Relaxed structures: ZrTa5Mo6

One point defect at a time was put into ZrTa5Mo6: Mo vacancy (14-fold site); Ta vacancy (site 2 of 3); Ta vacancy (site 3 of 3). The perfect cell has 24 atoms. Its lattice was held, and the atoms relaxed.

ZrTa5Mo6 (C2/m), relaxed in r2SCAN:
{"group": "C2/m", "cell": {"a": 7.925, "b": 13.71, "c": 4.57, "beta": 125.21}, "sites": [["Mo", "4i", 0.2451, 0.5, 0.2452], ["Mo", "8j", 0.2475, 0.3314, 0.7474], ["Ta", "2d", 0, 0.5, 0.5], ["Ta", "4g", 0, 0.3332, 0], ["Ta", "4h", 0, 0.1681, 0.5], ["Zr", "2a", 0, 0, 0]]}

ZrTa5Mo6 (started in C2/m), relaxed in PBEsol (doubtful: it relaxed to a cell whose proportions differ from the given one's by over 8%):
{"group": "Immm", "cell": {"a": 4.538, "b": 6.428, "c": 13.615}, "sites": [["Mo", "4h", 0, 0.2457, 0.5], ["Mo", "8l", 0, 0.2522, 0.1684], ["Ta", "2d", 0, 0.5, 0], ["Ta", "4i", 0, 0, 0.3333], ["Ta", "4j", 0, 0.5, 0.3319], ["Zr", "2a", 0, 0, 0]]}

A neutral Mo vacancy (14-fold site) in ZrTa5Mo6 (C2/m), 24-atom cell, relaxed in r2SCAN (doubtful: the result may have an error that comes from the set-up or the analysis):
23
Lattice="-2.2848 -3.2373 -6.855 2.2848 3.2373 -6.855 4.5696 -6.4747 0" pbc="T T T"
Ta 2.286 -3.199 -11.471
Mo 4.566 -4.833 -11.411
Mo -0.008 -1.637 -11.393
Mo 2.296 -4.869 -9.186
Ta 0.015 -3.229 -9.203
Mo 2.29 -1.606 -9.157
Ta 4.566 -6.467 -9.14
Ta 4.562 -3.213 -9.13
Ta 2.268 -6.493 -6.855
Mo 4.562 -4.88 -6.855
Zr -2.156 -3.315 -6.855
Zr 2.159 -3.297 -6.855
Mo -0.01 -1.56 -6.855
Mo 4.577 -1.603 -6.855
Ta 2.29 -0.031 -6.855
Ta 4.566 -6.467 -4.57
Ta 4.562 -3.213 -4.581
Mo 2.29 -1.606 -4.553
Mo 2.296 -4.869 -4.524
Ta 0.015 -3.229 -4.507
Mo 4.566 -4.833 -2.299
Mo -0.008 -1.637 -2.317
Ta 2.286 -3.199 -2.239

A neutral Mo vacancy (14-fold site) in ZrTa5Mo6 (C2/m), 24-atom cell, relaxed in PBEsol (doubtful: it relaxed to a cell whose proportions differ from the given one's by over 8%):
23
Lattice="-2.2688 -3.2141 -6.8075 2.2688 3.2141 -6.8075 4.5375 -6.4282 0" pbc="T T T"
Ta 2.268 -3.176 -11.392
Mo 4.535 -4.801 -11.335
Mo -0.007 -1.624 -11.316
Ta 4.535 -6.423 -9.076
Mo 2.279 -4.832 -9.12
Ta 0.014 -3.209 -9.129
Ta 4.53 -3.192 -9.067
Mo 2.273 -1.595 -9.091
Ta 2.25 -6.443 -6.807
Mo 4.531 -4.843 -6.807
Zr -2.148 -3.286 -6.807
Zr 2.151 -3.271 -6.807
Mo -0.008 -1.552 -6.807
Mo 4.544 -1.593 -6.807
Ta 2.278 -0.026 -6.807
Ta 4.535 -6.423 -4.539
Mo 2.279 -4.832 -4.495
Ta 0.014 -3.209 -4.485
Ta 4.53 -3.192 -4.548
Mo 2.273 -1.595 -4.523
Mo 4.535 -4.801 -2.28
Mo -0.007 -1.624 -2.299
Ta 2.268 -3.176 -2.223

A neutral Ta vacancy (site 2 of 3) in ZrTa5Mo6 (C2/m), 24-atom cell, relaxed in r2SCAN:
23
Lattice="-2.2848 -3.2373 -6.855 2.2848 3.2373 -6.855 4.5696 -6.4747 0" pbc="T T T"
Mo 4.563 -4.829 -11.386
Ta 2.285 -3.237 -11.424
Mo 0.007 -1.646 -11.386
Mo 2.226 -4.902 -9.174
Ta 4.57 -3.255 -9.159
Ta 0 -3.219 -9.159
Mo 2.343 -1.573 -9.174
Ta 0 0 -9.143
Mo 0.014 -4.948 -6.901
Mo 4.561 -4.876 -6.866
Mo 0.008 -1.598 -6.866
Mo 4.556 -1.526 -6.901
Ta 2.306 -6.478 -6.846
Zr 2.285 -3.237 -6.846
Ta 2.264 0.004 -6.846
Ta -0.01 -3.233 -4.557
Ta 4.58 -3.242 -4.557
Ta 0 0 -4.562
Mo 2.274 -4.844 -4.486
Mo 2.295 -1.631 -4.486
Mo 4.511 -4.81 -2.323
Mo 0.059 -1.665 -2.323
Zr 0 0 -0.01

A neutral Ta vacancy (site 2 of 3) in ZrTa5Mo6 (C2/m), 24-atom cell, relaxed in PBEsol (doubtful: it relaxed to a cell whose proportions differ from the given one's by over 8%):
23
Lattice="-2.2688 -3.2141 -6.8075 2.2688 3.2141 -6.8075 4.5375 -6.4282 0" pbc="T T T"
Mo 4.532 -4.796 -11.31
Ta 2.269 -3.214 -11.344
Mo 0.006 -1.632 -11.31
Mo 2.218 -4.861 -9.106
Ta -0.001 -3.201 -9.095
Ta 4.538 -3.227 -9.095
Mo 2.32 -1.567 -9.106
Ta 0 0 -9.079
Ta 2.281 -6.43 -6.802
Mo 0.013 -4.9 -6.847
Mo 4.53 -4.84 -6.818
Zr 2.269 -3.214 -6.801
Mo 0.008 -1.589 -6.818
Mo 4.525 -1.528 -6.847
Ta 2.257 0.001 -6.802
Mo 2.259 -4.811 -4.466
Ta -0.003 -3.213 -4.524
Ta 4.541 -3.215 -4.524
Mo 2.278 -1.617 -4.466
Ta 0 0 -4.532
Mo 4.484 -4.782 -2.301
Mo 0.054 -1.646 -2.301
Zr 0 0 -0.007

A neutral Ta vacancy (site 3 of 3) in ZrTa5Mo6 (C2/m), 24-atom cell, relaxed in r2SCAN:
23
Lattice="-2.2848 -3.2373 -6.855 2.2848 3.2373 -6.855 4.5696 -6.4747 0" pbc="T T T"
Mo 4.516 -4.844 -11.385
Ta 2.282 -3.22 -11.434
Mo -0.05 -1.632 -11.374
Mo 2.294 -4.919 -9.227
Ta 0 -3.237 -9.157
Ta 4.57 -3.237 -9.164
Mo 2.295 -1.623 -9.17
Ta 0.017 -0.011 -9.137
Ta 2.285 -6.475 -6.867
Mo 4.549 -4.897 -6.855
Mo 4.59 -1.578 -6.855
Mo 0.012 -4.88 -6.841
Zr 2.302 -3.229 -6.837
Zr 6.838 -3.246 -6.837
Mo -0.012 -1.595 -6.841
Ta 2.285 0 -6.849
Ta 0.003 -0.017 -4.578
Mo 2.338 -4.868 -4.53
Ta 0 -3.237 -4.543
Mo 2.335 -1.605 -4.519
Mo 4.56 -4.793 -2.372
Ta 2.268 -3.226 -2.282
Mo -0.01 -1.615 -2.315

A neutral Ta vacancy (site 3 of 3) in ZrTa5Mo6 (C2/m), 24-atom cell, relaxed in PBEsol (doubtful: it relaxed to a cell whose proportions differ from the given one's by over 8%):
23
Lattice="-2.2688 -3.2141 -6.8075 2.2688 3.2141 -6.8075 4.5375 -6.4282 0" pbc="T T T"
Ta 2.266 -3.202 -11.353
Mo 4.495 -4.81 -11.313
Mo -0.043 -1.62 -11.303
Mo 2.278 -4.874 -9.152
Ta 0 -3.214 -9.09
Ta 4.538 -3.214 -9.098
Mo 2.277 -1.61 -9.103
Ta 0.009 -0.009 -9.077
Ta 2.269 -6.428 -6.818
Mo 4.521 -4.855 -6.808
Mo 0.01 -4.844 -6.794
Zr 2.288 -3.209 -6.789
Zr 6.787 -3.219 -6.789
Mo -0.01 -1.584 -6.794
Mo 4.554 -1.573 -6.808
Ta 2.269 0 -6.802
Mo 2.312 -4.832 -4.505
Ta 0 -3.214 -4.513
Mo 2.312 -1.594 -4.496
Ta 0.003 -0.012 -4.545
Mo 4.529 -4.768 -2.344
Ta 2.259 -3.205 -2.269
Mo -0.008 -1.604 -2.296
